Relaxed structures: ScAgAs2

Films of ScAgAs2 were cut with (100) or (101) faces. Each has the bulk's composition, and bare surfaces. Indices refer to the conventional cell of the ordered crystal (P4/nmm). The in-plane lattice was held at the bulk's, and all atoms relaxed.

ScAgAs2 (P4/nmm), relaxed in PBEsol:
{"group": "P4/nmm", "origin": 2, "cell": {"a": 3.847, "c": 9.706}, "sites": [["Ag", "2a", 0.25, 0.75, 0], ["As", "2b", 0.25, 0.75, 0.5], ["As", "2c", 0.25, 0.25, 0.2015], ["Sc", "2c", 0.25, 0.25, 0.722]]}

The (100) surface of ScAgAs2 (P4/nmm), 9.6 Å film, relaxed in r2SCAN:
20
Lattice="3.8395 0 0 0 10.1636 0 0 0 20.694" pbc="T T F"
As 0 1.909 6.273
Ag 1.92 0.211 6.37
As 1.92 5.136 6.491
Sc 0 7.207 6.936
Ag 0 0.083 8.341
Sc 1.92 2.86 8.428
As 0 5.011 8.363
As 1.92 8.199 8.461
As 0 1.995 10.347
As 1.92 5.036 10.347
Sc 0 7.191 10.347
Ag 1.92 10.16 10.347
As 1.92 8.199 12.233
Sc 1.92 2.86 12.266
As 0 5.011 12.332
Ag 0 0.083 12.353
Sc 0 7.207 13.758
As 1.92 5.136 14.203
Ag 1.92 0.211 14.324
As 0 1.909 14.421

The (100) surface of ScAgAs2 (P4/nmm), 9.6 Å film, relaxed in PBEsol:
20
Lattice="3.8472 0 0 0 9.7053 0 0 0 20.694" pbc="T T F"
As 0 1.852 6.276
Ag 1.924 0.151 6.41
As 1.924 4.857 6.511
Sc 0 6.925 6.872
Ag 0 0.094 8.372
Sc 1.924 2.699 8.433
As 0 4.793 8.387
As 1.924 7.799 8.43
As 0 1.936 10.347
As 1.924 4.836 10.347
Sc 0 6.966 10.347
Ag 1.924 9.673 10.347
Ag 0 0.094 12.322
Sc 1.924 2.699 12.261
As 0 4.793 12.308
As 1.924 7.799 12.264
Sc 0 6.925 13.822
As 1.924 4.857 14.183
Ag 1.924 0.151 14.284
As 0 1.852 14.418

The (101) surface of ScAgAs2 (P4/nmm), 10.7 Å film, relaxed in r2SCAN:
24
Lattice="10.8633 0 0 0 3.8395 0 0 0 23.5287" pbc="T T F"
Sc 1.658 0 6.999
Ag 9.231 0 7.206
As 3.783 1.92 7.36
As 0.1 1.92 7.869
As 6.729 0 8.195
Ag 8.366 1.92 8.973
As 3.184 0 9.067
Sc 5.261 1.92 9.842
Sc 0.293 0 10.185
Ag 7.851 0 10.819
As 2.415 1.92 10.942
As 9.722 1.92 11.582
As 5.371 0 11.946
As 1.814 0 12.587
Ag 7.241 1.92 12.71
Sc 3.937 1.92 13.343
Sc 9.831 0 13.686
As 1.045 1.92 14.462
Ag 6.727 0 14.556
As 8.364 1.92 15.333
As 4.13 0 15.66
As 0.446 0 16.169
Ag 5.862 1.92 16.323
Sc 2.572 1.92 16.53

The (101) surface of ScAgAs2 (P4/nmm), 10.7 Å film, relaxed in PBEsol:
24
Lattice="10.44 0 0 0 3.8472 0 0 0 23.5287" pbc="T T F"
Sc 1.81 0 6.989
Ag 9.028 0 7.264
As 3.848 1.924 7.429
As 0.268 1.924 7.864
As 6.498 0 8.197
Ag 8.124 1.924 8.978
As 3.149 0 9.181
Sc 5.113 1.924 9.963
Sc 0.335 0 10.116
Ag 7.533 0 10.808
As 2.368 1.924 10.922
As 9.361 1.924 11.506
As 5.143 0 12.023
As 1.697 0 12.607
Ag 6.971 1.924 12.721
Sc 3.73 1.924 13.412
Sc 9.391 0 13.566
As 0.916 1.924 14.348
Ag 6.38 0 14.551
As 8.006 1.924 15.332
As 3.797 0 15.665
As 0.216 0 16.1
Ag 5.476 1.924 16.265
Sc 2.255 1.924 16.54
